Relaxed structures: Hf5VC2N4

In Hf5VC2N4, one Hf atom in 15 (site 3 of 5) was replaced by Ti, Zr or Ta. All runs used one cell of 36 atoms, in which the atoms and the lattice relaxed.

Hf5VC2N4 (Cm), spin-polarized, relaxed in PBEsol:
{"group": "Cm", "cell": {"a": 10.502, "b": 3.186, "c": 8.954, "beta": 115.27}, "sites": [["C", "2a", 0.0023, 0, 0.2575], ["C", "2a", 0.1654, 0.5, 0.0811], ["Hf", "2a", 0.1611, 0.5, 0.8281], ["Hf", "2a", 0.1659, 0.5, 0.3369], ["Hf", "2a", 0.3324, 0, 0.6594], ["Hf", "2a", 0.3342, 0, 0.1753], ["Hf", "2a", 0.4991, 0.5, 0.007], ["N", "2a", 0.1654, 0.5, 0.5835], ["N", "2a", 0.3277, 0, 0.9088], ["N", "2a", 0.3413, 0, 0.4227], ["N", "2a", 0.4961, 0.5, 0.7444], ["V", "2a", 0.0091, 0, 0.4951]]}

Ti substituting for Hf (site 3 of 5) in Hf5VC2N4 (Cm), 1 in 15, spin-polarized, relaxed in PBEsol:
36
Lattice="-5.2454 -4.7623 -0.0111 -5.2454 4.7623 -0.0111 3.7977 0 -8.0557" pbc="T T T"
Hf -1.481 -1.587 -8.022
Hf 3.769 -0.01 -8.022
Hf -1.477 1.597 -8.033
C -0.029 -3.179 -7.413
C -0.029 0.004 -7.413
C -0.014 3.175 -7.403
Hf 1.389 -1.587 -6.675
Hf -3.858 0.006 -6.652
Hf 1.388 1.582 -6.641
C -2.412 -1.587 -5.983
C -7.656 -0.01 -5.984
C -2.411 1.598 -5.973
Hf -0.987 -3.155 -5.324
Hf -0.987 -0.02 -5.324
Hf -0.988 3.175 -5.348
N -4.716 -3.193 -4.659
N -4.716 0.019 -4.659
N -4.765 3.175 -4.664
V -3.318 1.816 -4.081
V -3.318 4.534 -4.081
V -3.195 -1.587 -4.038
N -1.913 -3.16 -3.358
N -7.14 -1.587 -3.36
N -1.913 -0.014 -3.358
Hf -5.698 0.038 -2.756
Hf -0.453 1.549 -2.744
Ti -5.653 3.175 -2.742
N -4.309 -1.587 -2.084
N 0.934 -0.015 -2.075
N -4.311 1.602 -2.086
Hf -2.879 -3.166 -1.414
Hf -2.879 -0.009 -1.414
Hf -2.919 3.175 -1.404
N -1.455 -1.587 -0.764
N -6.7 0.005 -0.745
N -1.454 1.583 -0.734

Zr substituting for Hf (site 3 of 5) in Hf5VC2N4 (Cm), 1 in 15, spin-polarized, relaxed in PBEsol:
36
Lattice="-5.2544 -4.7821 -0.0006 -5.2544 4.7821 -0.0006 3.8205 0 -8.1024" pbc="T T T"
Hf -1.469 -1.594 -8.051
Hf 3.788 0 -8.048
Hf -1.466 1.594 -8.049
C -0.01 -3.19 -7.445
C -0.01 0.001 -7.445
C 0.001 3.188 -7.441
Hf -3.849 -3.189 -6.676
Hf -3.849 0.001 -6.676
Hf -3.842 3.188 -6.706
C -2.397 -1.594 -6.012
C -7.65 -0.006 -6.014
C -2.395 1.6 -6.013
Hf -0.978 -3.183 -5.368
Hf -0.978 -0.005 -5.368
Hf -0.978 3.188 -5.377
N -4.717 -3.195 -4.677
N -4.717 0.007 -4.677
N -4.723 3.188 -4.709
V -3.214 -1.594 -4.068
V -3.248 1.735 -4.1
V -3.248 4.641 -4.1
N -1.953 -3.228 -3.39
N -7.151 -1.594 -3.365
N -1.953 0.04 -3.39
Hf -5.709 0.005 -2.763
Hf -0.454 1.589 -2.762
Zr -0.457 -1.594 -2.747
N -4.312 -1.594 -2.073
N 0.949 0.016 -2.065
N -4.305 1.578 -2.066
Hf -2.899 -3.193 -1.397
Hf -2.899 0.005 -1.397
Hf -2.908 3.188 -1.389
N -1.473 -1.594 -0.726
N -6.711 0.001 -0.733
N -1.457 1.593 -0.733

Ta substituting for Hf (site 3 of 5) in Hf5VC2N4 (Cm), 1 in 15, spin-polarized, relaxed in PBEsol:
36
Lattice="-5.2556 -4.7689 -0.0195 -5.2556 4.7689 -0.0195 3.7921 0 -8.0646" pbc="T T T"
Hf -1.498 -1.59 -8.038
Hf -1.487 1.596 -8.043
Hf -1.487 4.763 -8.043
C -0.044 -3.183 -7.427
C -0.044 0.003 -7.427
C -0.027 3.179 -7.414
Hf -3.874 -3.184 -6.67
Hf 1.381 -1.59 -6.696
Hf -3.874 0.005 -6.67
C -2.429 -1.59 -6
C -7.686 -0.011 -6.006
C -2.431 1.6 -5.986
Hf -1.003 3.179 -5.361
Hf -1.006 -3.168 -5.346
Hf -1.006 -0.011 -5.346
N -4.731 -3.202 -4.674
N -4.731 0.022 -4.674
N -4.784 3.179 -4.713
V -3.273 -1.59 -4.081
V -3.345 1.835 -4.09
V -3.345 4.524 -4.09
N -1.908 -3.147 -3.362
N -7.152 -1.59 -3.371
N -1.908 -0.033 -3.362
Hf -5.708 0.021 -2.769
Hf -0.452 1.569 -2.749
Ta -5.631 3.179 -2.738
N -4.319 -1.59 -2.092
N 0.952 0.01 -2.071
N -4.304 1.58 -2.091
Hf -2.899 -3.186 -1.422
Hf -2.899 0.007 -1.422
Hf -2.916 3.179 -1.401
N -1.461 -1.59 -0.769
N -6.708 0.01 -0.754
N -1.453 1.579 -0.735
